Relaxed structures: V3Cr

In V3Cr, every V atom was replaced by Nb, Mo or Ta. Each began in the structure of V3Cr, and the atoms and the lattice relaxed within its symmetry.

V3Cr (Immm), relaxed in HSE06:
{"group": "Immm", "cell": {"a": 2.881, "b": 4.185, "c": 8.304}, "sites": [["Cr", "2c", 0, 0, 0.5], ["V", "2a", 0, 0, 0], ["V", "4j", 0, 0.5, 0.2356]]}

V3Cr (Immm), relaxed in HISS (doubtful: it relaxed to a cell whose proportions differ from the given one's by over 8%):
{"group": "Immm", "cell": {"a": 2.949, "b": 3.89, "c": 8.644}, "sites": [["Cr", "2c", 0, 0, 0.5], ["V", "2a", 0, 0, 0], ["V", "4j", 0, 0.5, 0.2357]]}

Nb3Cr (Immm), relaxed in HSE06:
{"group": "Immm", "cell": {"a": 3.184, "b": 4.4, "c": 9.277}, "sites": [["Cr", "2c", 0, 0, 0.5], ["Nb", "2a", 0, 0, 0], ["Nb", "4j", 0, 0.5, 0.2334]]}

Nb3Cr (Immm), relaxed in HISS:
{"group": "Immm", "cell": {"a": 3.173, "b": 4.46, "c": 9.218}, "sites": [["Cr", "2c", 0, 0, 0.5], ["Nb", "2a", 0, 0, 0], ["Nb", "4j", 0, 0.5, 0.2299]]}

Mo3Cr (Immm), relaxed in PBEsol:
{"group": "Immm", "cell": {"a": 3.066, "b": 4.34, "c": 8.639}, "sites": [["Cr", "2c", 0, 0, 0.5], ["Mo", "2a", 0, 0, 0], ["Mo", "4j", 0, 0.5, 0.2475]]}

Mo3Cr (Immm), relaxed in HSE06:
{"group": "Immm", "cell": {"a": 3.075, "b": 4.348, "c": 8.642}, "sites": [["Cr", "2c", 0, 0, 0.5], ["Mo", "2a", 0, 0, 0], ["Mo", "4j", 0, 0.5, 0.2468]]}

Mo3Cr (Immm), relaxed in HISS:
{"group": "Immm", "cell": {"a": 3.071, "b": 4.337, "c": 8.635}, "sites": [["Cr", "2c", 0, 0, 0.5], ["Mo", "2a", 0, 0, 0], ["Mo", "4j", 0, 0.5, 0.2464]]}

Ta3Cr (Immm), relaxed in r2SCAN:
{"group": "Immm", "cell": {"a": 3.17, "b": 4.59, "c": 9.032}, "sites": [["Cr", "2c", 0, 0, 0.5], ["Ta", "2a", 0, 0, 0], ["Ta", "4j", 0, 0.5, 0.2329]]}

Ta3Cr (Immm), relaxed in PBEsol:
{"group": "Immm", "cell": {"a": 3.154, "b": 4.554, "c": 8.956}, "sites": [["Cr", "2c", 0, 0, 0.5], ["Ta", "2a", 0, 0, 0], ["Ta", "4j", 0, 0.5, 0.2349]]}

Ta3Cr (Immm), relaxed in HSE06:
{"group": "Immm", "cell": {"a": 3.155, "b": 4.619, "c": 9.043}, "sites": [["Cr", "2c", 0, 0, 0.5], ["Ta", "2a", 0, 0, 0], ["Ta", "4j", 0, 0.5, 0.2286]]}

Ta3Cr (Immm), relaxed in HISS:
{"group": "Immm", "cell": {"a": 3.148, "b": 4.639, "c": 9.039}, "sites": [["Cr", "2c", 0, 0, 0.5], ["Ta", "2a", 0, 0, 0], ["Ta", "4j", 0, 0.5, 0.2257]]}

Ta3Cr (Immm), held on the lattice of V3Cr, relaxed in r2SCAN:
{"group": "Immm", "cell": {"a": 2.927, "b": 4.16, "c": 8.347}, "sites": [["Cr", "2c", 0, 0, 0.5], ["Ta", "2a", 0, 0, 0], ["Ta", "4j", 0, 0.5, 0.2365]]}

Ta3Cr (Immm), held on the lattice of V3Cr, relaxed in PBEsol:
{"group": "Immm", "cell": {"a": 2.908, "b": 4.128, "c": 8.28}, "sites": [["Cr", "2c", 0, 0, 0.5], ["Ta", "2a", 0, 0, 0], ["Ta", "4j", 0, 0.5, 0.2376]]}

Ta3Cr (Immm), held on the lattice of V3Cr, relaxed in HSE06:
{"group": "Immm", "cell": {"a": 2.881, "b": 4.185, "c": 8.305}, "sites": [["Cr", "2c", 0, 0, 0.5], ["Ta", "2a", 0, 0, 0], ["Ta", "4j", 0, 0.5, 0.234]]}

Ta3Cr (Immm), held on the lattice of V3Cr, relaxed in HISS (doubtful: it relaxed to a cell whose proportions differ from the given one's by over 8%):
{"group": "Immm", "cell": {"a": 2.948, "b": 3.892, "c": 8.638}, "sites": [["Cr", "2c", 0, 0, 0.5], ["Ta", "2a", 0, 0, 0], ["Ta", "4j", 0, 0.5, 0.2343]]}
